Computed properties of Cd4Sb3AsBr4 (Cm)

This crystal was derived from CdSbI (P21/m) by replacing I by Br, then replacing 25% of the Sb by As in an ordered pattern.

Method
We optimised the atoms and lattice with plane-wave rVV10 in our DFT code, keeping the symmetry. We then ran MS1 (VASP) on the result. For comparison we relaxed it with the hybrid HSE06+D3(BJ) (our DFT code).

Computing times, on virtual CPUs of a shared AMD EPYC server
Method | k-points | One run
rVV10 (our DFT code) | 5×5×4 | 2.6 min on 1 CPU
MS1 (VASP) | 5×5×4 | not given
HSE06+D3(BJ) (our DFT code) | 5×5×4 | 94 s on 8 CPUs
HSE06+D3(BJ) (VASP) | 6×6×4 | not given
One run is the wall time to compute the 12-atom cell from scratch, at fixed geometry with those k-points, plus any analysis of its bands, orbitals and charges, which differs between methods. HSE06+D3(BJ) (VASP) takes its exact exchange from every second k-point along each axis.

Spin-orbit coupling is left out of the properties listed below, though the crystal holds Sb. The formation energy's elemental references include the Br2 molecule. HSE06+D3(BJ) (our DFT code): In tests on layered crystals, this functional made a layer's own lattice about 1% too small, and put the layers about 3% too close. MS1 is a meta-GGA “made simple”, with one fitted parameter. MS1 typically makes a semiconductor's gap 0.6 eV too narrow. The geometry comes from the rVV10 functional, which tends to make lattice constants too large, by up to about 3%.

Structure
The crystal is monoclinic, Cm (No. 8), with a = 9.665 Å, b = 8.499 Å, c = 9.730 Å, β = 111.4°. Its sites are Cd 2a (0.779, 0, 0.261), 2a (0.314, 0, 0.278), 4b (0.442, 0.248, 0.717); As 2a (0.455, 0, 0.092); Sb 2a (0.962, 0, 0.097), 4b (0.295, 0.239, 0.917); Br 2a (0.556, 0, 0.604), 2a (0.041, 0, 0.599), 4b (0.209, 0.245, 0.401).

Properties
Property | rVV10 | HSE06+D3(BJ) | MS1
Band gap (eV) | 0.25 | 0.89 | 0.50
Formation energy (eV/atom) | −0.541 | −0.540 | n/a
Volume per atom (Å³) | 31.01 | 29.46 | n/a
Bulk modulus (GPa) | 19 | n/a | n/a
Harmonic-mean electron mass (m_e) | n/a | 0.190 | 0.183
Harmonic-mean hole mass (m_e) | n/a | 0.64 | 1.27

r2SCAN+D3(BJ) in our DFT code has no result, as its relaxation didn't settle in 14 steps.

Stability
At 0 K, rVV10 finds no imaginary vibration at the zone centre.